Relaxed structures from a DFT study of Al on Sn's site in SnO2 (P42/mnm)

They can include metastable forms and reference structures, such as a clean host or a free molecule. Learned potentials proposed many of the starting structures, and made any amorphous part.

A periodic cell (AlO48Sn23, charge -1), relaxed in r2SCAN:
72
Lattice="9.5187 0 0 0 9.5187 0 0 0 9.6027" pbc="T T T"
Al 0.003 0.003 0
O 1.391 1.393 -0.001
O 8.63 0.888 1.497
O 0.892 8.632 1.497
O 3.828 0.912 1.6
Sn 2.335 2.334 1.572
Sn 7.182 2.338 1.586
O 0.914 3.828 1.6
O 5.697 3.823 1.596
O 3.823 5.695 1.596
O 8.606 5.69 1.6
Sn 2.339 7.181 1.586
Sn 7.186 7.185 1.571
O 5.693 8.608 1.6
Sn 0.001 0 3.144
Sn 4.76 0 3.196
O 6.229 1.445 3.196
O 1.454 1.456 3.211
O 3.296 3.294 3.178
O 8.076 3.289 3.196
Sn 0.001 4.759 3.196
Sn 4.761 4.759 3.183
O 1.444 6.23 3.196
O 6.225 6.225 3.177
O 3.292 8.074 3.196
O 8.066 8.064 3.21
O 3.847 0.931 4.8
O 8.605 0.913 4.8
Sn 2.391 2.39 4.8
Sn 7.152 2.368 4.8
O 0.933 3.847 4.8
O 5.686 3.834 4.8
O 3.835 5.684 4.8
O 8.588 5.672 4.8
Sn 7.13 7.128 4.799
Sn 2.369 7.151 4.8
O 0.915 8.605 4.8
O 5.674 8.588 4.8
Sn 4.76 0 6.403
O 6.229 1.445 6.403
O 1.455 1.455 6.389
O 3.295 3.294 6.423
O 8.075 3.29 6.403
Sn 0.001 4.76 6.403
Sn 4.76 4.759 6.416
O 1.445 6.229 6.403
O 6.225 6.225 6.422
O 3.292 8.073 6.403
O 8.066 8.063 6.389
Sn 0.001 0 6.457
O 3.827 0.911 8
Sn 2.335 2.334 8.028
Sn 7.182 2.337 8.013
O 0.914 3.828 8
O 5.697 3.823 8.004
O 3.823 5.696 8.004
O 8.606 5.69 8
Sn 2.339 7.182 8.013
Sn 7.185 7.184 8.028
O 5.692 8.606 7.999
O 8.629 0.889 8.101
O 0.892 8.631 8.101
Sn 4.76 0 9.601
O 6.186 1.475 9.602
O 3.289 3.287 9.601
O 8.047 3.332 9.601
Sn 0.001 4.76 9.601
Sn 4.76 4.759 9.601
O 1.475 6.187 9.601
O 6.23 6.231 9.601
O 3.335 8.043 9.601
O 8.129 8.125 9.601

A periodic cell (AlO48Sn23, charge +1), relaxed in r2SCAN:
72
Lattice="9.5187 0 0 0 9.5187 0 0 0 9.6027" pbc="T T T"
Sn 4.774 0.005 0.002
O 3.21 3.186 0.008
O 1.435 6.248 0.03
O 8.101 8.065 0.003
O 1.419 0.673 0.557
O 1.077 8.944 1.375
O 8.523 0.826 1.483
O 3.884 0.938 1.621
Sn 7.151 2.352 1.584
O 0.918 3.765 1.57
O 5.667 3.811 1.584
O 3.83 5.626 1.579
O 8.592 5.665 1.591
Sn 2.47 7.133 1.563
Sn 7.146 7.139 1.573
O 5.691 8.59 1.597
Sn 2.386 2.322 1.665
O 1.395 6.315 3.121
Sn 9.417 0.11 3.192
O 1.415 1.472 3.241
O 6.236 1.454 3.212
O 3.312 3.297 3.201
O 8.092 3.267 3.188
Sn 0.003 4.753 3.18
Sn 4.78 4.759 3.195
O 6.227 6.235 3.184
O 8.127 8.047 3.159
O 3.294 8.087 3.171
Sn 4.791 9.516 3.208
O 3.835 0.914 4.801
Sn 2.385 2.378 4.785
Sn 7.123 2.405 4.81
O 0.956 3.868 4.786
O 5.7 3.884 4.804
O 3.818 5.721 4.763
O 8.595 5.67 4.783
Sn 7.172 7.148 4.786
Sn 2.34 7.178 4.776
O 5.697 8.585 4.798
O 0.904 8.658 4.769
O 8.576 0.951 4.851
O 3.35 3.349 6.317
O 1.473 1.49 6.42
O 6.202 1.464 6.409
O 8.065 3.309 6.41
Sn 0.001 4.757 6.39
Sn 4.764 4.845 6.387
O 1.431 6.237 6.386
O 6.233 6.249 6.405
O 3.275 8.073 6.399
O 8.073 8.076 6.394
Sn 4.763 9.505 6.399
Sn 0.012 0.013 6.455
Sn 2.501 2.477 7.875
O 3.775 0.903 8.012
Sn 7.153 2.369 8.004
O 0.934 3.781 8.02
O 5.626 3.808 7.979
O 3.752 5.645 8.013
O 8.624 5.68 7.994
Sn 2.303 7.196 8.001
Sn 7.173 7.16 8.004
O 5.7 8.62 8
O 8.641 0.941 8.101
O 0.826 8.621 8.096
Al 9.263 9.459 9.513
O 6.176 1.487 9.584
O 8.041 3.329 9.597
Sn 4.77 4.745 9.581
Sn 9.516 4.759 9.601
O 6.219 6.213 9.577
O 3.365 8.027 9.574

A periodic cell (AlO48Sn23, charge +3), relaxed in r2SCAN:
72
Lattice="9.5187 0 0 0 9.5187 0 0 0 9.6027" pbc="T T T"
O 6.276 1.414 0.044
O 8.105 3.244 0.044
Sn 0.002 4.759 0.004
O 1.417 6.273 0.043
O 3.246 8.102 0.043
Sn 4.761 9.518 0.003
O 8.967 0.552 1.45
O 0.559 8.958 1.446
O 3.847 0.943 1.597
Sn 2.335 2.334 1.57
Sn 7.045 2.475 1.602
O 0.945 3.846 1.597
O 5.65 3.869 1.598
O 3.87 5.649 1.599
O 8.576 5.673 1.597
Sn 2.475 7.044 1.599
Sn 7.185 7.184 1.57
O 5.673 8.574 1.597
Sn 4.76 -0.001 3.194
O 1.429 1.428 3.213
O 6.308 1.393 3.169
O 8.126 3.211 3.169
O 3.295 3.291 3.172
Sn 0.001 4.759 3.194
Sn 4.76 4.759 3.217
O 6.228 6.225 3.172
O 1.392 6.31 3.168
O 3.209 8.127 3.168
O 8.09 8.089 3.213
Sn 0.002 9.517 3.4
O 3.861 0.945 4.79
Sn 2.397 2.397 4.795
Sn 7.134 2.385 4.816
O 5.69 3.829 4.794
O 0.947 3.862 4.79
O 3.832 5.687 4.793
O 8.574 5.658 4.79
Sn 2.389 7.13 4.817
Sn 7.122 7.123 4.796
O 5.658 8.573 4.79
O 8.579 0.939 4.889
O 0.942 8.577 4.889
Sn 4.76 -0.001 6.402
O 6.225 1.444 6.417
O 1.458 1.456 6.388
O 3.311 3.308 6.408
O 8.075 3.294 6.416
Sn 0.001 4.759 6.401
Sn 4.76 4.759 6.413
O 1.448 6.221 6.416
O 6.211 6.208 6.408
O 3.298 8.072 6.415
O 8.063 8.061 6.388
Sn 0.001 -0.001 6.465
O 3.848 0.93 8.011
Sn 2.369 2.365 7.999
Sn 7.163 2.356 8.017
O 0.931 3.843 8.011
O 5.7 3.819 8.013
O 3.82 5.7 8.012
O 8.59 5.671 8.012
Sn 7.154 7.15 7.999
Sn 2.356 7.163 8.014
O 5.676 8.588 8.011
O 8.614 0.906 8.057
O 0.907 8.612 8.055
Al 0 9.515 9.341
O 1.386 1.384 9.543
O 8.134 8.133 9.543
O 3.291 3.29 9.599
Sn 4.76 4.76 9.575
O 6.229 6.229 9.6

A periodic cell (AlO48Sn23, charge +3, atomic moments summing to 1.7 μB), relaxed in r2SCAN:
72
Lattice="9.5187 0 0 0 9.5187 0 0 0 9.6027" pbc="T T T"
O 6.276 1.414 0.045
O 8.105 3.243 0.045
Sn 0.001 4.758 0.005
O 1.417 6.273 0.044
O 3.246 8.102 0.044
Sn 4.761 9.517 0.005
O 8.969 0.551 1.435
O 0.553 8.967 1.435
O 3.844 0.941 1.596
Sn 2.347 2.344 1.58
Sn 7.04 2.479 1.601
O 0.943 3.841 1.597
O 5.647 3.872 1.601
O 3.872 5.647 1.6
O 8.578 5.675 1.597
Sn 2.48 7.04 1.6
Sn 7.176 7.173 1.579
O 5.678 8.576 1.598
Sn 4.76 -0.001 3.192
O 1.428 1.424 3.209
O 6.307 1.395 3.169
O 8.124 3.212 3.169
O 3.296 3.292 3.183
Sn 0.001 4.759 3.192
Sn 4.76 4.76 3.219
O 6.228 6.224 3.183
O 1.394 6.307 3.167
O 3.212 8.125 3.167
O 8.095 8.091 3.209
Sn 0.001 -0.001 3.408
O 3.854 0.937 4.791
Sn 2.39 2.389 4.797
Sn 7.133 2.385 4.817
O 5.689 3.83 4.793
O 0.941 3.855 4.79
O 3.831 5.688 4.794
O 8.582 5.665 4.791
Sn 2.387 7.132 4.814
Sn 7.13 7.129 4.798
O 5.664 8.579 4.79
O 8.577 0.942 4.889
O 0.943 8.576 4.891
Sn 4.762 -0.001 6.405
O 6.219 1.449 6.415
O 1.458 1.456 6.39
O 3.313 3.31 6.401
O 8.07 3.299 6.414
Sn 0.001 4.757 6.405
Sn 4.761 4.758 6.412
O 1.451 6.219 6.415
O 6.209 6.206 6.401
O 3.3 8.068 6.414
O 8.063 8.061 6.39
Sn 0 0.001 6.463
O 3.842 0.925 8.014
Sn 2.373 2.371 7.992
Sn 7.165 2.354 8.016
O 0.926 3.837 8.014
O 5.7 3.819 8.013
O 3.821 5.698 8.011
O 8.594 5.677 8.014
Sn 7.149 7.146 7.993
Sn 2.357 7.163 8.017
O 5.682 8.593 8.014
O 8.614 0.906 8.054
O 0.908 8.612 8.053
Al 9.517 9.517 9.326
O 1.381 1.376 9.549
O 8.142 8.138 9.549
O 3.288 3.289 9.599
Sn 4.76 4.759 9.575
O 6.23 6.231 9.599

A periodic cell (AlO48Sn23, atomic moments summing to 0.9 μB), relaxed in r2SCAN:
72
Lattice="9.5187 0 0 0 9.5187 0 0 0 9.6027" pbc="T T T"
Al 0.002 0.002 0
O 8.632 0.887 1.49
O 0.889 8.632 1.488
O 3.825 0.913 1.597
Sn 2.346 2.346 1.58
Sn 7.173 2.347 1.586
O 0.914 3.825 1.597
O 5.695 3.825 1.595
O 3.826 5.693 1.596
O 8.606 5.694 1.597
Sn 2.349 7.171 1.586
Sn 7.174 7.174 1.579
O 5.696 8.607 1.597
Sn 0.001 0 3.151
Sn 4.761 0.001 3.196
O 6.233 1.442 3.193
O 1.452 1.453 3.204
O 3.296 3.295 3.182
O 8.079 3.286 3.193
Sn 0.001 4.759 3.196
Sn 4.761 4.759 3.186
O 1.441 6.234 3.192
O 6.224 6.224 3.181
O 3.287 8.078 3.192
O 8.068 8.067 3.204
O 3.847 0.932 4.8
O 8.605 0.913 4.8
Sn 2.389 2.388 4.8
Sn 7.15 2.37 4.8
O 0.934 3.847 4.8
O 5.686 3.834 4.8
O 3.834 5.685 4.799
O 8.587 5.671 4.8
Sn 2.371 7.149 4.799
Sn 7.132 7.131 4.8
O 0.915 8.605 4.8
O 5.673 8.587 4.8
Sn 0.001 0 6.449
Sn 4.76 0 6.403
O 6.234 1.441 6.407
O 1.453 1.452 6.396
O 3.296 3.294 6.418
O 8.079 3.285 6.407
Sn 0.001 4.76 6.403
Sn 4.76 4.76 6.413
O 1.442 6.233 6.407
O 6.224 6.224 6.418
O 3.288 8.076 6.406
O 8.068 8.065 6.396
O 3.825 0.912 8.003
Sn 2.347 2.345 8.02
Sn 7.172 2.348 8.014
O 0.915 3.825 8.003
O 5.694 3.826 8.004
O 3.826 5.693 8.005
O 8.606 5.693 8.002
Sn 2.348 7.172 8.014
Sn 7.174 7.173 8.021
O 5.696 8.606 8.003
O 8.632 0.888 8.111
O 0.889 8.632 8.11
Sn 4.76 0 9.601
O 1.385 1.385 9.601
O 6.19 1.472 9.601
O 3.287 3.286 9.601
O 8.049 3.328 9.601
Sn 0.001 4.76 9.601
Sn 4.76 4.759 9.601
O 1.472 6.19 9.601
O 6.233 6.233 9.602
O 3.331 8.047 9.601
O 8.136 8.134 9.601

A periodic cell (AlO48Sn23, charge +2, atomic moments summing to 0.9 μB), relaxed in r2SCAN:
72
Lattice="9.5187 0 0 0 9.5187 0 0 0 9.6027" pbc="T T T"
Sn 4.777 0.004 0
O 3.216 3.194 0.008
O 1.441 6.252 0.028
O 8.1 8.069 0.001
O 1.399 0.683 0.575
O 1.077 8.95 1.372
O 8.529 0.833 1.48
O 3.88 0.936 1.617
Sn 7.147 2.364 1.586
O 0.923 3.768 1.571
O 5.671 3.816 1.585
O 3.839 5.632 1.58
O 8.595 5.665 1.588
Sn 2.477 7.133 1.563
Sn 7.146 7.136 1.575
O 5.689 8.586 1.596
Sn 2.397 2.337 1.67
O 1.399 6.318 3.121
Sn 9.434 0.108 3.197
O 1.426 1.472 3.241
O 6.243 1.451 3.207
O 3.318 3.304 3.207
O 8.097 3.269 3.187
Sn 0.011 4.757 3.181
Sn 4.784 4.766 3.197
O 6.236 6.236 3.188
O 3.29 8.094 3.172
O 8.132 8.058 3.152
Sn 4.792 9.515 3.207
O 3.844 0.921 4.799
O 8.582 0.954 4.848
Sn 2.389 2.382 4.789
Sn 7.126 2.408 4.81
O 0.958 3.868 4.786
O 5.704 3.883 4.802
O 3.827 5.728 4.764
O 8.603 5.675 4.784
Sn 2.344 7.175 4.776
Sn 7.181 7.155 4.785
O 5.701 8.586 4.799
O 0.904 8.653 4.773
O 3.357 3.355 6.317
O 1.481 1.486 6.424
O 6.207 1.464 6.409
O 8.071 3.308 6.41
Sn 0.007 4.756 6.391
Sn 4.771 4.846 6.385
O 1.437 6.237 6.389
O 6.242 6.249 6.4
O 3.271 8.083 6.399
O 8.082 8.08 6.397
Sn 4.763 9.508 6.398
Sn 0.018 0.02 6.454
Sn 2.509 2.484 7.875
O 3.781 0.906 8.014
Sn 7.156 2.373 8.002
O 0.936 3.779 8.02
O 5.639 3.814 7.981
O 3.765 5.652 8.011
O 8.626 5.679 7.996
Sn 2.315 7.192 8.001
Sn 7.173 7.156 8.001
O 5.703 8.618 7.998
O 8.642 0.941 8.1
O 0.83 8.622 8.101
Al 9.266 9.455 9.508
O 6.182 1.487 9.586
O 8.057 3.32 9.598
Sn 4.771 4.748 9.582
Sn 0.011 4.761 9.6
O 6.223 6.214 9.577
O 3.363 8.035 9.574

A periodic cell (AlO96Sn47, charge -1), relaxed in r2SCAN:
144
Lattice="-9.5187 -9.5187 0 9.5187 -9.5187 0 0 -9.5187 9.6027" pbc="T T T"
O -1.477 -15.698 0
Sn -0.006 -14.275 0
O -3.299 -12.817 0
O 1.449 -12.816 0
O -6.178 -10.996 0
O -1.452 -10.971 0
O 3.297 -10.968 0
Al -9.517 -9.517 0.001
Sn -4.756 -9.525 0
Sn 0 -9.519 0
Sn 4.756 -9.512 0
O -8.123 -8.122 0
O -3.297 -8.069 0
O 1.452 -8.067 0
O 6.178 -8.041 0
O -6.223 -6.224 0
O -1.449 -6.222 0
O 3.299 -6.22 0
Sn -4.759 -4.76 0
Sn 0.006 -4.762 0
Sn 4.759 -4.759 0
O -3.296 -3.296 0
O 1.477 -3.34 0
O -1.396 -1.397 0
O -0.896 -18.142 1.488
O -8.623 -10.414 1.488
Sn -2.343 -16.695 1.585
Sn 2.34 -16.697 1.57
O -3.825 -15.212 1.602
O 0.92 -15.198 1.598
O 3.832 -13.351 1.598
O -5.693 -13.344 1.602
O -0.918 -13.341 1.605
Sn -7.176 -11.861 1.585
Sn -2.376 -11.895 1.606
Sn 2.376 -11.895 1.604
Sn 7.179 -11.859 1.569
O -3.822 -10.437 1.605
O 0.921 -10.44 1.614
O 5.679 -10.438 1.598
O -5.679 -8.599 1.598
O -0.921 -8.598 1.614
O 3.822 -8.601 1.605
Sn -2.376 -7.143 1.604
Sn 2.376 -7.143 1.606
O -3.832 -5.687 1.598
O 0.918 -5.697 1.605
O -0.92 -3.84 1.598
Sn 0 -19.038 3.107
O -1.453 -20.491 3.198
O -3.297 -17.592 3.193
O 1.453 -17.584 3.198
O -6.216 -15.735 3.205
O -1.445 -15.741 3.193
O 3.299 -15.739 3.177
Sn -4.759 -14.278 3.189
Sn 0 -14.279 3.2
Sn 4.759 -14.278 3.2
O -8.074 -12.815 3.193
O -3.303 -12.821 3.205
O 1.452 -12.819 3.206
O 6.22 -12.817 3.177
O -6.222 -10.964 3.193
O -1.455 -10.974 3.215
O 3.3 -10.971 3.206
Sn -4.76 -9.519 3.2
Sn 0 -9.519 3.237
Sn 4.76 -9.519 3.2
O -3.3 -8.066 3.206
O 1.455 -8.064 3.215
O -1.452 -6.219 3.206
Sn 0 -4.759 3.2
O 0.921 -19.958 4.761
O -5.678 -18.108 4.803
O -0.921 -18.117 4.761
O 3.84 -18.109 4.8
Sn -7.134 -16.653 4.816
Sn -2.374 -16.664 4.791
Sn 2.384 -16.653 4.786
O -8.59 -15.197 4.802
O -3.833 -15.204 4.799
O 0.929 -15.197 4.8
O 5.686 -15.204 4.804
O -5.686 -13.352 4.799
O -0.929 -13.359 4.802
O 3.833 -13.352 4.804
O 8.59 -13.359 4.8
Sn -7.145 -11.893 4.791
Sn -2.384 -11.903 4.816
Sn 2.374 -11.893 4.812
Sn 7.135 -11.903 4.786
O -3.84 -10.447 4.802
O 0.921 -10.439 4.842
O 5.679 -10.448 4.8
O -0.92 -8.598 4.842
Sn -2.374 -7.145 4.812
Sn 0 -23.797 6.403
O 1.452 -22.338 6.396
O -1.455 -20.492 6.388
O 3.3 -20.49 6.396
Sn -4.76 -19.037 6.403
Sn 0 -19.038 6.366
Sn 4.76 -19.037 6.403
O -3.3 -17.585 6.396
O 1.455 -17.582 6.388
O 6.222 -17.592 6.409
O -6.22 -15.739 6.425
O -1.452 -15.737 6.396
O 3.303 -15.735 6.397
O 8.073 -15.741 6.409
Sn -4.759 -14.278 6.403
Sn 0 -14.278 6.403
Sn 4.759 -14.278 6.414
O -3.299 -12.817 6.426
O 1.446 -12.815 6.409
O 6.216 -12.821 6.398
O -1.452 -10.972 6.405
O 3.297 -10.964 6.409
O 1.453 -8.065 6.405
Sn 0 -9.519 6.495
O 0.92 -24.716 8.005
O -0.918 -22.859 7.998
O 3.832 -22.869 8.005
Sn -2.376 -21.413 7.996
Sn 2.376 -21.413 7.999
O -3.822 -19.955 7.998
O 0.921 -19.958 7.989
O 5.679 -19.957 8.005
O -5.679 -18.118 8.005
O -0.921 -18.117 7.989
O 3.822 -18.119 7.998
Sn -7.179 -16.698 8.033
Sn -2.376 -16.662 7.999
Sn 2.376 -16.662 7.996
Sn 7.176 -16.695 8.017
O -3.832 -15.206 8.005
O 0.918 -15.215 7.998
O 5.694 -15.212 8.001
O -0.92 -13.359 8.005
O 3.825 -13.344 8.001
Sn -2.34 -11.858 8.033
Sn 2.343 -11.861 8.017
O 8.623 -18.141 8.115
O 0.897 -10.414 8.114

A periodic cell (AlO96Sn47, charge +1), relaxed in r2SCAN:
144
Lattice="-9.5187 -9.5187 0 9.5187 -9.5187 0 0 -9.5187 9.6027" pbc="T T T"
O -1.469 -15.722 0.004
Sn -0.005 -14.293 0.005
Sn 4.74 -14.29 0.007
O 3.294 -10.992 0
Sn -4.733 -9.514 0.011
Sn -0.007 -9.513 0.006
O -3.308 -8.05 0.005
O 1.443 -8.056 0.001
O -6.321 -6.339 0.015
O -1.468 -6.201 0.001
Sn -0.005 -4.745 0.003
O 1.434 -3.251 0.041
O -1.43 -1.441 0.01
O -8.119 -8.836 0.571
O -8.443 -10.09 1.375
O -1.003 -18.208 1.488
Sn -2.387 -16.692 1.585
O 0.908 -15.295 1.581
O -3.821 -15.206 1.594
O -5.653 -13.364 1.591
O -0.905 -13.37 1.611
O 3.8 -13.394 1.597
Sn -7.04 -11.9 1.571
Sn -2.363 -11.908 1.603
Sn 2.361 -11.903 1.603
Sn 7.122 -11.886 1.577
O -3.82 -10.448 1.61
O 0.912 -10.446 1.608
O 5.668 -10.442 1.596
O -5.634 -8.579 1.629
O -0.931 -8.592 1.61
O 3.815 -8.599 1.599
Sn -2.372 -7.129 1.609
Sn 2.377 -7.129 1.586
O -3.873 -5.706 1.599
O 0.929 -5.661 1.599
O -0.952 -3.832 1.589
Sn 2.388 -16.714 1.692
O -8.118 -12.707 3.13
O -1.409 -20.504 3.163
Sn -0.099 -18.931 3.178
O -3.319 -17.586 3.205
O -1.44 -15.78 3.192
O -6.208 -15.724 3.178
O 3.302 -15.739 3.238
Sn -4.741 -14.278 3.189
Sn 0.001 -14.312 3.207
Sn 4.758 -14.274 3.215
O -3.293 -12.818 3.203
O 1.448 -12.847 3.201
O 6.212 -12.809 3.19
O -1.451 -10.972 3.206
O 3.293 -10.987 3.202
O -6.223 -10.937 3.179
Sn -4.723 -9.518 3.22
Sn -0.007 -9.516 3.222
Sn 4.74 -9.521 3.195
O -3.283 -8.059 3.215
O 1.443 -8.059 3.178
O -1.457 -6.195 3.205
Sn -0.008 -4.731 3.183
O 1.42 -17.57 3.27
Sn 2.369 -7.139 4.744
O -0.921 -22.862 4.793
Sn -2.373 -21.41 4.791
Sn 2.354 -21.38 4.781
O 0.894 -19.921 4.751
O -0.974 -18.102 4.822
O 3.839 -18.116 4.809
Sn 2.388 -16.654 4.849
Sn -2.412 -16.643 4.807
Sn 7.148 -16.648 4.813
O -8.578 -15.172 4.777
O -3.829 -15.171 4.799
O 0.925 -15.206 4.819
O 5.685 -15.191 4.814
O -0.932 -13.367 4.799
O -5.696 -13.321 4.768
O 3.826 -13.344 4.806
Sn -2.364 -11.894 4.807
Sn 2.359 -11.897 4.807
O -3.833 -10.452 4.816
O 0.923 -10.426 4.828
O 5.686 -10.441 4.79
O -0.904 -8.58 4.838
O 3.823 -8.595 4.8
O -6.183 -15.689 6.302
Sn 0 -23.801 6.391
O 1.448 -22.341 6.386
O -1.45 -20.493 6.394
O 3.294 -20.496 6.396
Sn -4.766 -19.05 6.396
Sn -0.004 -19.035 6.399
Sn 4.759 -19.037 6.413
O -3.342 -17.565 6.411
O 1.443 -17.578 6.421
O 6.231 -17.592 6.41
O -1.481 -15.719 6.409
O 3.307 -15.724 6.425
O 8.084 -15.742 6.412
Sn -0.01 -14.274 6.409
Sn 4.749 -14.252 6.415
Sn -4.75 -14.22 6.382
O -3.297 -12.804 6.417
O 1.432 -12.805 6.413
O 6.218 -12.809 6.398
O -1.46 -10.957 6.412
O 3.276 -10.953 6.412
O 1.476 -8.036 6.403
Sn 0.008 -9.509 6.468
Sn -7.028 -16.57 7.872
O 0.929 -24.787 8.016
O -0.902 -22.882 7.997
O 3.78 -22.922 8.008
Sn -2.371 -21.417 7.997
Sn 2.361 -21.414 7.998
O 0.912 -19.964 8.002
O 5.678 -19.963 8.011
O -3.825 -19.94 7.998
O -5.731 -18.123 8.021
O -0.937 -18.113 8.002
O 3.813 -18.121 8
Sn -2.387 -16.651 8.005
Sn 2.373 -16.65 8.013
Sn 7.151 -16.672 8.012
O -3.903 -15.23 8.003
O 0.922 -15.187 8.013
O 5.698 -15.194 7.987
O -0.93 -13.347 8.008
O 3.808 -13.329 8.012
Sn -2.365 -11.878 8.019
Sn 2.317 -11.843 8.013
O 8.64 -18.096 8.113
O 0.833 -10.414 8.106
Al 9.258 -19.1 9.517
O 1.451 -22.366 9.601
O -3.288 -22.343 9.598
O 6.191 -22.345 9.591
O -6.158 -20.503 9.587
O -1.45 -20.5 9.601
Sn 4.736 -19.037 9.6
O 6.169 -17.566 9.588
O 3.307 -15.726 9.6
Sn 4.778 -14.284 9.583

A periodic cell (AlO96Sn47, atomic moments summing to 0.9 μB), relaxed in r2SCAN:
144
Lattice="-9.5187 -9.5187 0 9.5187 -9.5187 0 0 -9.5187 9.6027" pbc="T T T"
O -1.47 -15.706 0
Sn -0.005 -14.27 0
O -3.301 -12.819 0
O 1.452 -12.818 0
O -6.186 -10.99 0
O -1.453 -10.972 0
O 3.3 -10.971 0
Sn -4.751 -9.524 0
Sn 0 -9.519 0
Sn 4.751 -9.514 0
O -8.135 -8.134 0
O -3.3 -8.066 0
O 1.453 -8.065 0
O 6.186 -8.048 0
O -6.228 -6.229 0
O -1.452 -6.22 0
O 3.301 -6.218 0
Sn -4.759 -4.759 0
Sn 0.005 -4.768 0
Sn 4.759 -4.759 0
O -3.29 -3.29 0
O 1.47 -3.332 0
O -1.384 -1.385 0.001
Al 0.001 0.001 0
O -0.892 -18.146 1.478
O -8.626 -10.409 1.479
Sn -2.353 -16.684 1.586
Sn 2.352 -16.685 1.581
O -3.826 -15.211 1.601
O 0.921 -15.205 1.593
O 3.833 -13.352 1.597
O -5.693 -13.345 1.601
O -0.92 -13.346 1.605
Sn -7.166 -11.871 1.586
Sn -2.376 -11.895 1.605
Sn 2.376 -11.894 1.603
Sn 7.167 -11.871 1.581
O -3.826 -10.437 1.605
O 0.922 -10.44 1.612
O 5.687 -10.439 1.593
O -5.687 -8.599 1.593
O -0.922 -8.597 1.612
O 3.827 -8.6 1.605
Sn -2.376 -7.143 1.604
Sn 2.376 -7.142 1.605
O -3.833 -5.685 1.597
O 0.92 -5.692 1.605
O -0.921 -3.832 1.593
Sn 0.001 -19.037 3.124
O -1.45 -20.488 3.192
O -3.29 -17.598 3.189
O 1.45 -17.586 3.192
O -6.215 -15.734 3.203
O -1.44 -15.749 3.189
O 3.299 -15.739 3.184
Sn -4.76 -14.278 3.192
Sn 0.002 -14.279 3.2
Sn 4.759 -14.278 3.202
O -8.079 -12.808 3.189
O -3.304 -12.822 3.203
O 1.454 -12.821 3.206
O 6.22 -12.817 3.184
O -6.229 -10.96 3.189
O -1.454 -10.974 3.212
O 3.303 -10.973 3.205
Sn -4.76 -9.517 3.2
Sn 0 -9.519 3.23
Sn 4.76 -9.521 3.2
O -3.303 -8.064 3.206
O 1.455 -8.064 3.212
O -1.453 -6.217 3.206
Sn -0.002 -4.759 3.2
Sn 2.374 -21.411 4.793
O 0.921 -19.957 4.763
O -5.679 -18.109 4.802
O -0.921 -18.117 4.763
O 3.838 -18.11 4.801
Sn -7.136 -16.655 4.809
Sn -2.374 -16.663 4.793
Sn 2.383 -16.655 4.793
O -8.59 -15.198 4.802
O -3.832 -15.205 4.798
O 0.929 -15.198 4.801
O 5.687 -15.205 4.805
O -5.687 -13.352 4.798
O -0.929 -13.358 4.802
O 3.832 -13.351 4.805
O 8.59 -13.358 4.801
Sn -2.383 -11.901 4.809
Sn 2.374 -11.893 4.81
Sn 7.136 -11.902 4.793
O -3.839 -10.447 4.802
O 0.921 -10.439 4.84
O 5.679 -10.448 4.801
O -0.921 -8.599 4.839
Sn -2.374 -7.145 4.81
Sn 0.002 -23.797 6.403
O 1.453 -22.34 6.397
O -1.455 -20.492 6.391
O 3.303 -20.492 6.397
Sn -4.76 -19.035 6.403
Sn 0 -19.037 6.373
Sn 4.76 -19.039 6.403
O -3.303 -17.584 6.397
O 1.454 -17.582 6.391
O 6.229 -17.596 6.413
O -6.22 -15.739 6.418
O -1.454 -15.735 6.397
O 3.304 -15.734 6.4
O 8.079 -15.748 6.413
Sn -4.759 -14.278 6.401
Sn -0.002 -14.277 6.403
Sn 4.759 -14.278 6.411
O -3.299 -12.817 6.419
O 1.44 -12.808 6.414
O 6.215 -12.822 6.4
O -1.45 -10.97 6.411
O 3.29 -10.959 6.413
O 1.451 -8.068 6.41
Sn -0.001 -9.519 6.479
O 0.921 -24.724 8.01
O -0.92 -22.864 7.998
O 3.833 -22.872 8.006
Sn -2.376 -21.414 7.998
Sn 2.376 -21.413 7.999
O -3.827 -19.957 7.998
O 0.922 -19.959 7.991
O 5.687 -19.957 8.009
O -5.687 -18.117 8.01
O -0.922 -18.116 7.991
O 3.826 -18.119 7.998
Sn -7.167 -16.685 8.021
Sn -2.376 -16.662 8
Sn 2.376 -16.661 7.998
Sn 7.166 -16.685 8.017
O -3.834 -15.204 8.005
O 0.92 -15.21 7.998
O 5.693 -15.211 8.002
O -0.921 -13.351 8.01
O 3.826 -13.345 8.002
Sn -2.352 -11.871 8.022
Sn 2.353 -11.872 8.017
O 8.627 -18.147 8.124
O 0.892 -10.411 8.124
